Crystal record: TiMoS2Te2 (P3m1)

TiMoS2Te2 was built from NbMoS2Te2 (P3m1; itself made from MoS2 by substitution) by replacing Nb by Ti.

Structure relaxed by PBE+D3(BJ) in the program VASP. Also run on that structure: r2SCAN (our DFT code).

Computing times, on virtual CPUs of a shared Intel Xeon (Granite Rapids) server
Method | k-points | One run
PBE+D3(BJ) (VASP) | 12×12×3 | not given
r2SCAN (our DFT code) | 12×12×3 | 54 s on 1 CPU
One run is the wall time to compute the 6-atom cell from scratch, at fixed geometry with those k-points, plus any analysis of its bands, orbitals and charges, which differs between methods.

The density of states is a broadened average over interpolated bands, and can be 20% or more from the value at the Fermi level itself. The formation energy's elemental references include the S8 molecule.

Formation energy (eV/atom): PBE+D3(BJ) gives −0.763
Volume per atom (Å³): PBE+D3(BJ) gives 21.06
Density of states at E_F (states/eV per atom): PBE+D3(BJ) gives 0.51, r2SCAN gives 0.40

It has no band gap in PBE+D3(BJ), and the states at the Fermi level are mainly Ti d.

The crystal is trigonal, P3m1 (No. 156), with a = 3.380 Å, c = 12.770 Å. Its sites are S 1a (0, 0, 0.6241), 1b (1/3, 2/3, 0.1272); Ti 1b (1/3, 2/3, 0.7318); Mo 1a (0, 0, 0.2402); Te 1b (1/3, 2/3, 0.3889), 1a (0, 0, 0.8878).